Crystal record: SnGe3Se3Te (R3m)

The starting structure is that of GeSe (Fm-3m), with 1/4 of the Ge replaced by Sn and 1/4 of the Se replaced by Te in one ordered arrangement.

Method
Structure relaxed by HSE06 in our DFT code. Also run on that structure: SCAN (VASP). Relaxed separately: r2SCAN (our DFT code) and the machine-learned potential SevenNet-l3i5.

Computing times, on virtual CPUs of a shared AMD EPYC server
Method | k-points | One run
HSE06 (our DFT code) | 7×7×7 | 52 s on 12 CPUs
HSE06 (VASP) | 4×4×4 | not given
r2SCAN (our DFT code) | 7×7×7 | 1.7 min on 1 CPU
SCAN (VASP) | 7×7×7 | not given
HISS+SOC (our DFT code) | 4×4×4 | 2.6 min on 8 CPUs
SevenNet-l3i5 | n/a | under 1 s on 1 CPU
One run is the wall time to compute the 8-atom cell from scratch, at fixed geometry with those k-points, plus any analysis of its bands, orbitals and charges, which differs between methods. Semilocal runs correct the energies, forces and stresses of HSE06 (VASP) for a coarse k-mesh, and a single run's time leaves them out.

Spin-orbit coupling is left out of the properties listed below, though the crystal holds Te.

Properties
Property | Method and value
Band gap (eV) | HSE06 gives 0.48, r2SCAN gives 0.34, SCAN gives 0.34
Formation energy (eV/atom) | HSE06 gives −0.186, r2SCAN gives −0.178, SevenNet-l3i5 gives −0.239
Volume per atom (Å³) | HSE06 gives 25.52, r2SCAN gives 25.91, SevenNet-l3i5 gives 26.21
Bulk modulus (GPa) | SevenNet-l3i5 gives 36
Harmonic-mean electron mass (m_e) | r2SCAN gives 0.237, SCAN gives 0.328
Harmonic-mean hole mass (m_e) | r2SCAN gives 0.37, SCAN gives 0.35
Shear modulus (GPa) | SevenNet-l3i5 gives 15

In HSE06 the gap is indirect.

Stability
The polar vibrations of monochalcogenides of Ge, Sn or Pb are sensitive to the pseudopotential, the basis and, with a narrow gap or none, the k-mesh. Under one functional, two programs can differ on them by tens of cm⁻¹, and even on whether the cell is stable, so a difference between methods needn't come from the functional. At 0 K, PBEsol in our DFT code finds no imaginary vibration at the zone centre.

Structure
The crystal is trigonal (R3m). Its primitive cell in extended XYZ format, in Å:
8
Lattice="-4.0595 0 0 2.0297 -3.5156 0 2.0297 1.1719 14.3041" pbc="T T T"
Ge 0 -2.344 14.215
Ge 0 0 10.868
Ge 2.03 -1.172 7.514
Se 2.03 -1.172 12.158
Se 0 -2.344 8.799
Se 0 0 5.453
Sn 0 -2.344 3.932
Te -2.03 -1.172 1.431

Sn has 3 Se at 2.79 Å.